Relaxed structures: MgZn3S3Te

The amount of Li in MgZn3S3Te was varied, by putting it in place of one Zn atom (site 3 of 3) in cells of 64, 32 and 16 atoms. In each cell the atoms and the lattice relaxed.

MgZn3S3Te (Pm), relaxed in r2SCAN+D3(BJ):
{"group": "Pm", "cell": {"a": 6.512, "b": 3.967, "c": 6.854, "beta": 90.05}, "sites": [["Mg", "1a", 0.4908, 0, 0.3327], ["S", "1a", 0.11, 0, 0.3304], ["S", "1a", 0.6292, 0, 0.6687], ["S", "1b", 0.6271, 0.5, 0.1667], ["Te", "1b", 0.1342, 0.5, 0.8351], ["Zn", "1a", 0.984, 0, 0.6449], ["Zn", "1b", 0.5358, 0.5, 0.835], ["Zn", "1b", 0.9849, 0.5, 0.1864]]}

Li substituting for Zn (site 3 of 3) in MgZn3S3Te (Pm), 4.17% Li, relaxed in r2SCAN:
64
Lattice="6.5693 -7.8636 -6.9331 -6.5693 -7.8636 6.9331 -6.5795 -7.8636 -6.9532" pbc="T T T"
Zn -0.122 -15.727 -11.409
Mg -3.344 -19.671 -9.264
Mg -3.363 -15.727 -9.27
Mg -3.344 -11.783 -9.264
S 0.719 -11.78 -9.264
Mg 3.216 -11.794 -9.245
Zn -0.117 -13.751 -8.257
Zn -0.083 -9.791 -8.228
S -2.451 -17.693 -8.105
S -2.451 -13.761 -8.105
S -2.437 -9.823 -8.084
S 4.132 -9.836 -8.069
Te -5.687 -21.595 -5.826
Zn -3.063 -17.689 -5.819
Te -5.682 -17.591 -5.842
Te -5.682 -13.864 -5.842
Zn -3.063 -13.766 -5.819
Te 0.863 -13.753 -5.838
Te -5.687 -9.86 -5.826
Zn -3.039 -9.834 -5.813
Te 0.886 -9.846 -5.796
Zn 3.519 -9.843 -5.791
S -2.424 -15.727 -4.635
S -2.446 -11.801 -4.634
S -2.438 -7.864 -4.64
S 4.145 -7.864 -4.63
Zn -6.687 -19.576 -4.487
Zn -0.107 -15.727 -4.485
Zn -6.687 -11.879 -4.487
Zn -0.127 -11.806 -4.465
Zn -0.112 -7.864 -4.485
Li -6.83 -15.727 -4.297
Mg -9.934 -15.727 -2.341
S -5.786 -15.727 -2.252
Mg -3.345 -15.727 -2.306
S -5.851 -11.811 -2.331
Mg -3.354 -11.797 -2.312
S 0.731 -11.805 -2.315
S -5.841 -7.864 -2.33
Mg -3.335 -7.864 -2.313
S 0.72 -7.864 -2.328
S 0.731 -3.922 -2.315
Zn -6.653 -13.8 -1.295
Zn -0.108 -13.76 -1.3
Zn -6.686 -9.84 -1.323
Zn -0.095 -9.835 -1.293
Zn -0.095 -5.892 -1.293
Zn -0.108 -1.968 -1.3
S -9.007 -13.768 -1.151
S -2.438 -13.755 -1.136
S -2.441 -9.834 -1.147
S -2.441 -5.893 -1.147
Zn -9.608 -13.757 1.12
Te -5.683 -13.745 1.137
Zn -3.05 -13.748 1.142
Te -5.706 -9.838 1.095
Zn -3.067 -9.795 1.14
Zn -3.067 -5.932 1.14
S -9.015 -11.79 2.299
S -2.424 -11.778 2.302
S -2.529 -7.864 2.313
S -2.424 -3.95 2.302
Zn -6.696 -11.785 2.468
S -5.858 -7.864 4.624

Li substituting for Zn (site 3 of 3) in MgZn3S3Te (Pm), 4.17% Li, relaxed in PBEsol:
64
Lattice="6.5338 -7.8041 -6.8942 -6.5338 -7.8041 6.8942 -6.5489 -7.8041 -6.9189" pbc="T T T"
Zn -0.12 -15.608 -11.357
Mg -3.334 -19.523 -9.216
Mg -3.357 -15.608 -9.223
Mg -3.334 -11.693 -9.216
S 0.701 -11.69 -9.217
Mg 3.19 -11.704 -9.195
Zn -0.123 -13.648 -8.216
Zn -0.085 -9.718 -8.183
S -2.438 -17.559 -8.053
S -2.438 -13.658 -8.053
S 4.114 -9.763 -8.013
S -2.42 -9.747 -8.033
Te -5.654 -21.425 -5.8
Zn -3.049 -17.555 -5.789
Te -5.651 -17.438 -5.814
Te -5.651 -13.778 -5.814
Zn -3.049 -13.661 -5.789
Te 0.861 -13.648 -5.815
Te -5.654 -9.792 -5.8
Zn -3.025 -9.76 -5.782
Te 0.886 -9.773 -5.769
Zn 3.504 -9.767 -5.756
S -2.409 -15.608 -4.619
S -2.434 -11.713 -4.616
S -2.427 -7.804 -4.622
S 4.128 -7.804 -4.61
Zn -6.653 -19.417 -4.472
Zn -0.107 -15.608 -4.461
Zn -6.653 -11.799 -4.472
Zn -0.117 -7.804 -4.464
Zn -0.13 -11.718 -4.441
Li -6.809 -15.608 -4.268
Mg -9.891 -15.608 -2.33
Mg -3.325 -15.608 -2.296
S -5.833 -11.722 -2.322
Mg -3.344 -11.708 -2.301
S 0.718 -11.715 -2.303
S -5.821 -7.804 -2.322
Mg -3.323 -7.804 -2.3
S 0.703 -7.804 -2.318
S 0.718 -3.893 -2.303
S -5.76 -15.608 -2.245
Zn -6.619 -13.694 -1.289
Zn -0.108 -13.654 -1.289
Zn -6.657 -9.765 -1.322
Zn -0.094 -9.761 -1.283
Zn -0.094 -5.847 -1.283
Zn -0.108 -1.954 -1.289
S -8.954 -13.665 -1.138
S -2.42 -13.649 -1.118
S -2.422 -9.761 -1.131
S -2.422 -5.847 -1.131
Zn -9.559 -13.652 1.112
Te -5.648 -13.64 1.125
Zn -3.03 -13.645 1.138
Te -5.672 -9.764 1.08
Zn -3.051 -9.725 1.132
Zn -3.051 -5.883 1.132
S -8.968 -11.7 2.278
S -2.408 -11.687 2.283
S -2.519 -7.804 2.293
S -2.408 -3.921 2.283
Zn -6.664 -11.694 2.453
S -5.836 -7.804 4.597

Li substituting for Zn (site 3 of 3) in MgZn3S3Te (Pm), 4.17% Li, relaxed in r2SCAN+D3(BJ):
64
Lattice="6.5339 -7.8152 -6.8931 -6.5339 -7.8152 6.8931 -6.547 -7.8152 -6.9158" pbc="T T T"
Zn -0.122 -15.63 -11.347
Mg -3.331 -19.55 -9.213
Mg -3.351 -15.63 -9.22
Mg -3.331 -11.711 -9.213
S 0.715 -11.708 -9.211
Mg 3.194 -11.721 -9.193
Zn -0.12 -13.667 -8.212
Zn -0.085 -9.73 -8.185
S -2.442 -17.584 -8.06
S -2.442 -13.677 -8.06
S -2.426 -9.763 -8.041
S 4.109 -9.775 -8.024
Te -5.657 -21.458 -5.796
Zn -3.049 -17.579 -5.787
Te -5.655 -17.472 -5.807
Te -5.655 -13.789 -5.807
Zn -3.049 -13.682 -5.787
Te 0.861 -13.668 -5.808
Te -5.657 -9.802 -5.796
Zn -3.024 -9.774 -5.781
Te 0.881 -9.786 -5.766
Zn 3.501 -9.781 -5.759
S -2.411 -15.63 -4.608
S -2.437 -11.729 -4.606
S -2.43 -7.815 -4.612
S 4.122 -7.815 -4.602
Zn -6.654 -19.451 -4.463
Zn -0.104 -15.63 -4.458
Zn -6.654 -11.81 -4.463
Zn -0.116 -7.815 -4.46
Zn -0.129 -11.734 -4.439
Li -6.799 -15.63 -4.271
Mg -9.883 -15.63 -2.329
Mg -3.327 -15.63 -2.296
S -5.819 -11.738 -2.318
Mg -3.34 -11.725 -2.3
S 0.729 -11.731 -2.3
S -5.809 -7.815 -2.318
Mg -3.321 -7.815 -2.3
S 0.717 -7.815 -2.316
S 0.729 -3.899 -2.3
S -5.754 -15.63 -2.248
Zn -6.619 -13.715 -1.292
Zn -0.108 -13.675 -1.292
Zn -6.654 -9.779 -1.319
Zn -0.094 -9.774 -1.285
Zn -0.094 -5.857 -1.285
Zn -0.108 -1.956 -1.292
S -8.96 -13.683 -1.148
S -2.425 -13.67 -1.131
S -2.428 -9.774 -1.142
S -2.428 -5.856 -1.142
Zn -9.558 -13.671 1.112
Te -5.653 -13.66 1.127
Zn -3.033 -13.665 1.135
Te -5.673 -9.778 1.085
Zn -3.048 -9.736 1.132
Zn -3.048 -5.894 1.132
S -8.971 -11.716 2.287
S -2.413 -11.706 2.291
S -2.511 -7.815 2.301
S -2.413 -3.925 2.291
Zn -6.663 -11.712 2.454
S -5.822 -7.815 4.599

Li substituting for Zn (site 3 of 3) in MgZn3S3Te (Pm), 8.33% Li, spin-polarized, relaxed in r2SCAN:
32
Lattice="-6.5916 0 6.9729 6.6155 0 7.006 6.6035 7.7503 0.0165" pbc="T T T"
Te 0.918 1.82 1.097
S 4.163 3.884 2.344
Li -0.264 0 2.694
Mg -3.379 0 4.628
S 0.749 3.858 4.636
S 0.821 0 4.723
Mg 3.271 0 4.685
Mg 3.253 3.878 4.669
S 7.352 3.893 4.652
Zn -0.084 1.904 5.678
Zn 6.516 1.95 5.696
Zn -0.087 5.8 5.679
Zn 6.519 5.846 5.694
S -2.428 1.928 5.834
S 4.181 1.951 5.87
S 4.176 5.822 5.851
Zn -3.042 1.94 8.111
Zn 3.54 1.914 8.144
Te 0.892 2.007 8.108
Te 7.495 5.743 8.124
Zn 3.562 5.81 8.128
Te 0.929 5.93 8.087
Zn 10.143 5.836 8.161
S -2.405 0 9.319
S 4.073 0 9.333
S 4.175 3.866 9.334
Zn -0.09 0 9.46
Zn 6.489 3.779 9.503
Zn -0.114 3.971 9.487
S 0.738 0 11.615
Mg 3.265 3.873 11.658
S 4.193 5.799 12.859

Li substituting for Zn (site 3 of 3) in MgZn3S3Te (Pm), 8.33% Li, spin-polarized, relaxed in PBEsol:
32
Lattice="-6.5555 0 6.9318 6.5878 0 6.9728 6.5717 7.6877 0.0205" pbc="T T T"
Te 0.919 1.789 1.091
S 4.146 3.854 2.329
Li -0.273 0 2.687
Mg -3.37 0 4.603
S 0.739 3.826 4.61
Mg 3.235 3.847 4.646
S 7.31 3.862 4.63
S 0.819 0 4.694
Mg 3.264 0 4.661
Zn -0.081 1.889 5.649
Zn 6.49 1.936 5.673
Zn -0.082 5.752 5.652
Zn 6.49 5.799 5.67
S -2.406 1.911 5.812
S 4.166 5.777 5.833
S 4.172 1.938 5.853
Te 0.935 5.898 8.043
Zn -3.02 1.925 8.067
Zn 3.525 1.902 8.102
Te 0.897 1.997 8.06
Te 7.469 5.69 8.08
Zn 3.551 5.763 8.088
Zn 10.096 5.785 8.122
S -2.382 0 9.261
S 4.055 0 9.28
S 4.162 3.834 9.281
Zn -0.08 0 9.402
Zn -0.109 3.948 9.433
Zn 6.463 3.739 9.453
S 0.729 0 11.55
Mg 3.251 3.841 11.599
S 4.188 5.75 12.806

Li substituting for Zn (site 3 of 3) in MgZn3S3Te (Pm), 8.33% Li, spin-polarized, relaxed in r2SCAN+D3(BJ):
32
Lattice="-6.5554 0 6.9324 6.5833 0 6.9692 6.5694 7.6997 0.0184" pbc="T T T"
Te 0.911 1.797 1.095
S 4.14 3.859 2.335
Li -0.266 0 2.682
Mg -3.362 0 4.601
S 0.749 3.833 4.611
Mg 3.234 3.853 4.643
S 7.318 3.866 4.63
S 0.821 0 4.69
Mg 3.257 0 4.657
Zn -0.084 1.891 5.645
Zn -0.084 5.763 5.649
Zn 6.485 1.937 5.668
Zn 6.486 5.809 5.663
S -2.414 1.915 5.802
S 4.162 1.939 5.838
S 4.155 5.784 5.82
Te 0.925 5.902 8.046
Zn -3.025 1.927 8.066
Zn 3.524 1.903 8.099
Te 0.892 1.997 8.06
Te 7.461 5.702 8.078
Zn 3.545 5.773 8.085
Zn 10.094 5.797 8.117
S -2.388 0 9.269
S 4.058 0 9.284
S 4.154 3.841 9.286
Zn -0.084 0 9.404
Zn -0.112 3.949 9.435
Zn 6.457 3.75 9.453
S 0.741 0 11.55
Mg 3.248 3.847 11.594
S 4.176 5.761 12.789

Li substituting for Zn (site 3 of 3) in MgZn3S3Te (Pm), 16.7% Li, spin-polarized, relaxed in r2SCAN:
16
Lattice="-6.6552 -3.7874 -0.0347 6.6552 -3.7874 0.0347 0.0309 3.7874 7.0574" pbc="T T T"
Te 0.918 -5.81 1.091
Zn -3.083 -1.884 1.111
Zn 3.573 -1.903 1.145
Te 0.918 -1.765 1.091
S -2.416 -3.787 2.346
S 4.077 -3.787 2.382
Zn -0.104 -3.787 2.497
Li -0.313 0 2.773
S 0.753 -3.787 4.639
Mg -3.402 0 4.657
S 0.872 0 4.741
Mg 3.329 0 4.73
Zn -0.062 -1.865 5.727
Zn -0.062 1.865 5.727
S -2.402 -1.87 5.902
S 4.253 -1.917 5.936

Li substituting for Zn (site 3 of 3) in MgZn3S3Te (Pm), 16.7% Li, spin-polarized, relaxed in PBEsol:
16
Lattice="-6.6242 -3.7614 -0.044 6.6242 -3.7614 0.044 0.041 3.7614 7.0017" pbc="T T T"
Te 0.917 -5.798 1.09
Zn -3.075 -1.878 1.094
Zn 3.549 -1.883 1.138
Te 0.917 -1.725 1.09
S -2.391 -3.761 2.312
S 4.053 -3.761 2.355
Zn -0.089 -3.761 2.452
Li -0.328 0 2.772
S 0.741 -3.761 4.596
Mg -3.396 0 4.614
S 0.883 0 4.71
Mg 3.334 0 4.697
Zn -0.049 -1.854 5.69
Zn -0.049 1.854 5.69
S -2.371 -1.851 5.858
S 4.253 -1.911 5.902

Li substituting for Zn (site 3 of 3) in MgZn3S3Te (Pm), 16.7% Li, spin-polarized, relaxed in r2SCAN+D3(BJ):
16
Lattice="-6.6207 -3.7616 -0.0377 6.6207 -3.7616 0.0377 0.0342 3.7616 7.017" pbc="T T T"
Te 0.912 -5.781 1.088
Zn -3.069 -1.873 1.101
Zn 3.552 -1.888 1.139
Te 0.912 -1.743 1.088
S -2.402 -3.762 2.334
S 4.059 -3.762 2.371
Zn -0.1 -3.762 2.478
Li -0.314 0 2.763
S 0.754 -3.762 4.611
Mg -3.386 0 4.628
S 0.875 0 4.71
Mg 3.316 0 4.701
Zn -0.059 -1.853 5.695
Zn -0.059 1.853 5.695
S -2.386 -1.857 5.867
S 4.235 -1.905 5.904
